Relaxed structures: GaAs

The outermost plane of As on both faces of a (10-10) film of GaAs was replaced by N, P or Sb. The film has 12 atoms in its cell. They relaxed, at the in-plane lattice that an earlier step gave it.

A (10-10) film of GaAs, about 10 Å thick, relaxed in PBEsol (VASP):
12
Lattice="4.0104 0 0 0 6.6093 0 0 0 21.104" pbc="T T F"
As 2.005 4.061 6.28
Ga 2.005 6.292 7.069
Ga 0 3.469 7.59
As 0 0.934 7.665
Ga 0 0.067 10.01
As 0 4.199 9.952
Ga 2.005 3.372 11.094
As 2.005 0.894 11.152
As 2.005 4.238 13.439
Ga 2.005 0.164 13.514
Ga 0 2.987 14.035
As 0 0.757 14.824

A (10-10) film of GaAs, about 10 Å thick, with N for the outermost As, relaxed in PBEsol (VASP):
12
Lattice="4.0104 0 0 0 6.6093 0 0 0 21.6468" pbc="T T F"
Ga 2.005 6.025 7.534
N 2.005 4.183 7.571
As 0 0.849 7.807
Ga 0 3.541 7.936
Ga 0 0.154 10.211
As 0 4.27 10.303
As 2.005 0.965 11.343
Ga 2.005 3.459 11.436
Ga 2.005 0.236 13.711
As 2.005 4.154 13.84
N 0 0.878 14.076
Ga 0 2.72 14.113

A (10-10) film of GaAs, about 10 Å thick, with P for the outermost As, relaxed in PBEsol (VASP):
12
Lattice="4.0104 0 0 0 6.6093 0 0 0 21.6468" pbc="T T F"
P 2.005 4.094 6.72
Ga 2.005 6.263 7.365
As 0 0.925 7.912
Ga 0 3.472 7.867
As 0 4.197 10.235
Ga 0 0.07 10.268
As 2.005 0.892 11.412
Ga 2.005 3.375 11.379
As 2.005 4.23 13.734
Ga 2.005 0.168 13.78
Ga 0 2.958 14.282
P 0 0.789 14.927

A (10-10) film of GaAs, about 10 Å thick, with Sb for the outermost As, relaxed in PBEsol (VASP):
12
Lattice="4.0104 0 0 0 6.6093 0 0 0 21.6468" pbc="T T F"
Sb 2.005 4.011 6.27
Ga 2.005 6.362 7.277
Ga 0 3.453 7.85
As 0 0.944 7.984
As 0 4.196 10.199
Ga 0 0.056 10.31
Ga 2.005 3.36 11.337
As 2.005 0.892 11.448
As 2.005 4.249 13.663
Ga 2.005 0.148 13.797
Ga 0 3.057 14.37
Sb 0 0.706 15.377
